Relaxed structures: Sb2S3

Hydrostatic pressure was applied to Sb2S3. The atoms and the lattice relaxed at each pressure.

Sb2S3 (R-3c), unstable to distortion according to a learned potential, relaxed in HSE06 (VASP):
{"group": "R-3c", "cell": {"a": 7.648, "c": 17.391}, "sites": [["S", "18e", 0, 0.2551, 0.75], ["Sb", "12c", 0, 0, 0.1581]]}

Sb2S3 (R-3c), at 0.5 GPa, relaxed in HSE06 (VASP):
{"group": "R-3c", "cell": {"a": 7.56, "c": 17.047}, "sites": [["S", "18e", 0, 0.2577, 0.75], ["Sb", "12c", 0, 0, 0.1553]]}

Sb2S3 (R-3c), at 0.5 GPa, relaxed in PBEsol (VASP) (doubtful: it relaxed to a cell whose proportions differ from the given one's by over 8%):
{"group": "R-3c", "cell": {"a": 7.093, "c": 17.632}, "sites": [["S", "18e", 0, 0.2812, 0.25], ["Sb", "12c", 0, 0, 0.1524]]}

Sb2S3 (R-3c), at 0.5 GPa, relaxed in r2SCAN (VASP):
{"group": "R-3c", "cell": {"a": 7.493, "c": 16.778}, "sites": [["S", "18e", 0, 0.2618, 0.75], ["Sb", "12c", 0, 0, 0.151]]}

Sb2S3 (R-3c), at 1 GPa, relaxed in HSE06 (VASP):
{"group": "R-3c", "cell": {"a": 7.507, "c": 16.723}, "sites": [["S", "18e", 0, 0.2591, 0.75], ["Sb", "12c", 0, 0, 0.1526]]}

Sb2S3 (R-3c), at 1 GPa, relaxed in PBEsol (VASP) (doubtful: it relaxed to a cell whose proportions differ from the given one's by over 8%):
{"group": "R-3c", "cell": {"a": 7.063, "c": 17.556}, "sites": [["S", "18e", 0, 0.2823, 0.75], ["Sb", "12c", 0, 0, 0.1516]]}

Sb2S3 (R-3c), at 1 GPa, relaxed in r2SCAN (VASP):
{"group": "R-3c", "cell": {"a": 7.465, "c": 16.47}, "sites": [["S", "18e", 0, 0.2622, 0.75], ["Sb", "12c", 0, 0, 0.1485]]}

Sb2S3 (R-3c), at 1.5 GPa, relaxed in HSE06 (VASP):
{"group": "R-3c", "cell": {"a": 7.475, "c": 16.409}, "sites": [["S", "18e", 0, 0.2597, 0.75], ["Sb", "12c", 0, 0, 0.15]]}

Sb2S3 (R-3c), at 1.5 GPa, relaxed in PBEsol (VASP) (doubtful: it relaxed to a cell whose proportions differ from the given one's by over 8%):
{"group": "R-3c", "cell": {"a": 7.042, "c": 17.461}, "sites": [["S", "18e", 0, 0.283, 0.25], ["Sb", "12c", 0, 0, 0.1508]]}

Sb2S3 (R-3c), at 1.5 GPa, relaxed in r2SCAN (VASP):
{"group": "R-3c", "cell": {"a": 7.457, "c": 16.123}, "sites": [["S", "18e", 0, 0.2616, 0.75], ["Sb", "12c", 0, 0, 0.1457]]}
